Relaxed structures: MgZnO2

One point defect at a time was put into MgZnO2: O vacancy (site 1 of 2); O vacancy (site 2 of 2); Mg vacancy. The perfect cell has 32 atoms. Its lattice was held, and the atoms relaxed.

A neutral O vacancy (site 1 of 2) in MgZnO2 (Pmc21), 32-atom cell, relaxed in r2SCAN (VASP):
31
Lattice="0 5.1613 -5.6149 0 5.1613 5.6149 6.5259 5.1613 0" pbc="T T T"
O 4.895 8.347 -4.653
Mg 3.261 7.739 -3.752
O 0.022 5.757 -3.731
Mg 0.045 5.122 -1.855
Mg 3.218 5.122 -1.855
O 3.267 8.402 -1.887
Mg 3.319 10.364 -1.857
O 6.522 13.563 -1.887
O 0.048 3.132 -1.849
Zn 1.631 2.3 -0.864
O 1.631 5.792 -0.938
O 4.846 5.757 -0.945
Zn 1.631 7.771 -0.936
Zn 4.893 7.757 -0.925
O 4.943 10.918 -0.945
Zn 4.896 12.918 -0.925
Zn 1.631 10.461 0.7
Zn 1.631 5.154 0.926
O 1.631 8.437 0.917
O 1.631 3.179 0.951
Zn 4.891 5.183 0.952
O 4.894 8.347 0.962
Zn 4.897 10.344 0.952
Mg 0.002 2.578 1.863
O 0.016 5.806 1.899
O 3.247 5.806 1.899
Mg 0.028 7.792 1.852
Mg 3.235 7.792 1.852
O 3.241 10.918 1.884
O 3.215 8.293 3.766
Mg 6.47 10.364 3.758

A neutral O vacancy (site 1 of 2) in MgZnO2 (Pmc21), 32-atom cell, relaxed in PBEsol (VASP):
31
Lattice="0 5.1627 -5.6129 0 5.1627 5.6129 6.5454 5.1627 0" pbc="T T T"
O 4.91 8.354 -4.659
Mg 3.273 7.742 -3.758
O 0.022 5.752 -3.733
O 3.276 8.399 -1.883
O 6.542 13.562 -1.883
O 0.05 3.123 -1.845
Mg 0.042 5.122 -1.846
Mg 3.231 5.122 -1.846
Mg 3.32 10.371 -1.846
Zn 1.636 2.303 -0.863
O 1.636 5.798 -0.932
O 4.863 5.764 -0.938
Zn 1.636 7.776 -0.94
Zn 4.907 7.761 -0.929
O 4.955 10.927 -0.938
Zn 4.911 12.924 -0.929
Zn 1.636 10.466 0.708
O 1.636 3.181 0.944
Zn 1.636 5.155 0.929
O 1.636 8.448 0.909
Zn 4.906 5.184 0.953
O 4.908 8.354 0.954
Zn 4.912 10.347 0.953
Mg 0.028 7.794 1.843
Mg 3.244 7.794 1.843
Mg 0 2.579 1.855
O 0.017 5.801 1.894
O 3.256 5.801 1.894
O 3.25 10.915 1.88
O 3.223 8.286 3.768
Mg 6.498 10.371 3.767

A neutral O vacancy (site 2 of 2) in MgZnO2 (Pmc21), 32-atom cell, relaxed in r2SCAN (VASP):
31
Lattice="0 5.1613 -5.6149 0 5.1613 5.6149 6.5259 5.1613 0" pbc="T T T"
O 4.903 8.351 -4.663
Mg 3.27 7.747 -3.762
O 0 5.749 -3.691
O 0 8.32 -1.882
O 3.351 8.35 -1.874
Mg 3.261 5.173 -1.835
Mg 0 5.27 -1.804
Mg 3.265 10.335 -1.835
Zn 1.382 2.635 -1.022
Zn 5.144 7.796 -1.022
O 1.642 5.782 -0.92
O 4.905 5.766 -0.946
Zn 1.691 7.778 -0.941
O 4.884 10.944 -0.92
Zn 4.835 12.94 -0.941
O 1.631 3.151 0.926
Zn 1.644 5.136 0.949
Zn 4.89 5.192 0.935
O 4.895 8.312 0.926
Zn 4.882 10.297 0.949
Zn 1.636 10.353 0.935
O 1.623 8.351 0.952
Mg 0 2.575 1.846
Mg 0 7.71 1.803
O 0 5.753 1.893
O 3.261 5.77 1.903
Mg 3.255 7.747 1.853
O 3.265 10.931 1.903
O 3.175 8.35 3.741
Mg 0 5.14 3.77
O 1.621 5.766 4.668

A neutral O vacancy (site 2 of 2) in MgZnO2 (Pmc21), 32-atom cell, relaxed in PBEsol (VASP):
31
Lattice="0 5.1627 -5.6129 0 5.1627 5.6129 6.5454 5.1627 0" pbc="T T T"
O 4.916 8.359 -4.67
Mg 3.279 7.751 -3.769
O 0 5.74 -3.693
O 0 8.316 -1.879
O 3.359 8.346 -1.871
Mg 3.272 5.175 -1.828
Mg 0 5.261 -1.795
Mg 3.273 10.338 -1.828
Zn 1.395 2.634 -1.023
Zn 5.15 7.796 -1.023
O 1.647 5.787 -0.913
O 4.921 5.777 -0.939
Zn 1.695 7.778 -0.945
O 4.898 10.949 -0.913
Zn 4.851 12.941 -0.945
O 1.633 3.158 0.916
Zn 4.904 5.191 0.938
O 4.912 8.321 0.916
O 1.629 8.359 0.943
Zn 1.642 10.354 0.938
Zn 1.645 5.14 0.952
Zn 4.9 10.303 0.952
Mg 0 2.573 1.837
Mg 0 7.72 1.801
Mg 3.266 7.751 1.844
O 0 5.755 1.894
O 3.27 5.766 1.898
O 3.275 10.928 1.898
O 3.187 8.346 3.742
Mg 0 5.141 3.777
O 1.624 5.777 4.674
